Crystal record: CuNbS3 (P21/m)

This crystal was built from AuNbS3 (P21/m) by replacing Au by Cu.

Method
The geometry is from r2SCAN+D3(BJ) (VASP, 500 eV cutoff) under symmetry constraints.

Computing times, on virtual CPUs of a shared Intel Xeon server
Method | k-points | One run
r2SCAN+D3(BJ) (VASP) | 5×10×4 | 4.7 min on 8 CPUs
r2SCAN+rVV10 (VASP) | 5×10×4 | 8.9 min on 6 CPUs
HSE06+D3(BJ) (VASP) | 6×10×4 | 55 min on 16 CPUs
One run is the wall time to compute the 10-atom cell from scratch, at fixed geometry with those k-points, plus any analysis of its bands, orbitals and charges, which differs between methods. HSE06+D3(BJ) (VASP) takes its exact exchange from every second k-point along each axis.

An atom moved by 0.9 Å as the cell relaxed, so its bonds may not be those that it was built with. The cell's proportions changed by 34% as it relaxed. The formation energy's elemental references include the S8 molecule. Optical values are for the mean permittivity over polarisations, from direct transitions, broadened by 0.1 eV or more, and lack excitons, local fields and phonons. They have a k-mesh of their own (8×14×6), which can leave them a few per cent off. In tests on known crystals, the index and extinction at 193 nm were typically 0.1 off, and at times 0.6. The density of states is a broadened average over interpolated bands, and can be 20% or more from the value at the Fermi level itself.

Structure
The crystal is monoclinic (P21/m). Its primitive cell in extended XYZ format, in Å:
10
Lattice="7.0279 0 -0.8187 0 3.3922 0 -3.1432 0 7.2667" pbc="T T T"
S 1.069 2.544 2.226
S 2.816 0.848 4.222
S -0.854 2.544 6.827
S 4.739 0.848 -0.379
S 4.419 2.544 2.16
S -0.535 0.848 4.288
Nb 1.089 2.544 5.005
Nb 2.795 0.848 1.443
Cu 6.065 2.544 0.501
Cu -2.18 0.848 5.947

Properties
Property | r2SCAN+D3(BJ)
Formation energy (eV/atom) | −0.825
Volume per atom (Å³) | 16.45
Reflectance at 589 nm (%) | 43.3
Refractive index at 589 nm | 4.11
Extinction coefficient at 193 nm | 2.00
Density of states at E_F (states/eV per atom) | 0.13

It has no band gap in r2SCAN+D3(BJ), and the states at the Fermi level are mainly S p, Nb d and Cu d.